Relaxed structures: Th2Sn3Bi3

A uniaxial stress strained Th2Sn3Bi3 along [0001]. Positive strain is tensile. Indices refer to the conventional cell of the ordered crystal (R-3m). On the cubic axes of the simpler crystal in which Bi and Sn aren't told apart, [0001] is of the type <111>. The atoms and the rest of the lattice relaxed, so that the only stress is the imposed one.

Th2Sn3Bi3 (R-3m), -3% uniaxial strain along [0001], relaxed in r2SCAN:
{"group": "R-3m", "cell": {"a": 6.94, "c": 16.3}, "sites": [["Bi", "9e", 0, 0.5, 0], ["Sn", "9d", 0, 0.5, 0.5], ["Th", "3a", 0, 0, 0], ["Th", "3b", 0, 0, 0.5]]}

Th2Sn3Bi3 (R-3m), -3% uniaxial strain along [0001], relaxed in PBEsol:
{"group": "R-3m", "cell": {"a": 6.846, "c": 16.096}, "sites": [["Bi", "9e", 0, 0.5, 0], ["Sn", "9d", 0, 0.5, 0.5], ["Th", "3a", 0, 0, 0], ["Th", "3b", 0, 0, 0.5]]}

Th2Sn3Bi3 (R-3m), -1.5% uniaxial strain along [0001], relaxed in r2SCAN:
{"group": "R-3m", "cell": {"a": 6.903, "c": 16.552}, "sites": [["Bi", "9e", 0, 0.5, 0], ["Sn", "9d", 0, 0.5, 0.5], ["Th", "3a", 0, 0, 0], ["Th", "3b", 0, 0, 0.5]]}

Th2Sn3Bi3 (R-3m), -1.5% uniaxial strain along [0001], relaxed in PBEsol:
{"group": "R-3m", "cell": {"a": 6.813, "c": 16.345}, "sites": [["Bi", "9e", 0, 0.5, 0], ["Sn", "9d", 0, 0.5, 0.5], ["Th", "3a", 0, 0, 0], ["Th", "3b", 0, 0, 0.5]]}

Th2Sn3Bi3 (R-3m), +1.5% uniaxial strain along [0001], relaxed in r2SCAN:
{"group": "R-3m", "cell": {"a": 6.836, "c": 17.056}, "sites": [["Bi", "9e", 0, 0.5, 0], ["Sn", "9d", 0, 0.5, 0.5], ["Th", "3a", 0, 0, 0], ["Th", "3b", 0, 0, 0.5]]}

Th2Sn3Bi3 (R-3m), +1.5% uniaxial strain along [0001], relaxed in PBEsol:
{"group": "R-3m", "cell": {"a": 6.753, "c": 16.843}, "sites": [["Bi", "9e", 0, 0.5, 0], ["Sn", "9d", 0, 0.5, 0.5], ["Th", "3a", 0, 0, 0], ["Th", "3b", 0, 0, 0.5]]}

Th2Sn3Bi3 (R-3m), +3% uniaxial strain along [0001], relaxed in r2SCAN:
{"group": "R-3m", "cell": {"a": 6.807, "c": 17.308}, "sites": [["Bi", "9e", 0, 0.5, 0], ["Sn", "9d", 0, 0.5, 0.5], ["Th", "3a", 0, 0, 0], ["Th", "3b", 0, 0, 0.5]]}

Th2Sn3Bi3 (R-3m), +3% uniaxial strain along [0001], relaxed in PBEsol:
{"group": "R-3m", "cell": {"a": 6.728, "c": 17.092}, "sites": [["Bi", "9e", 0, 0.5, 0], ["Sn", "9d", 0, 0.5, 0.5], ["Th", "3a", 0, 0, 0], ["Th", "3b", 0, 0, 0.5]]}

Th2Sn3Bi3 (R-3m), +3% uniaxial strain along [0001], other dimensions held, relaxed in r2SCAN:
{"group": "R-3m", "cell": {"a": 6.869, "c": 17.308}, "sites": [["Bi", "9e", 0, 0.5, 0], ["Sn", "9d", 0, 0.5, 0.5], ["Th", "3a", 0, 0, 0], ["Th", "3b", 0, 0, 0.5]]}

Th2Sn3Bi3 (R-3m), +3% uniaxial strain along [0001], other dimensions held, relaxed in PBEsol:
{"group": "R-3m", "cell": {"a": 6.783, "c": 17.092}, "sites": [["Bi", "9e", 0, 0.5, 0], ["Sn", "9d", 0, 0.5, 0.5], ["Th", "3a", 0, 0, 0], ["Th", "3b", 0, 0, 0.5]]}
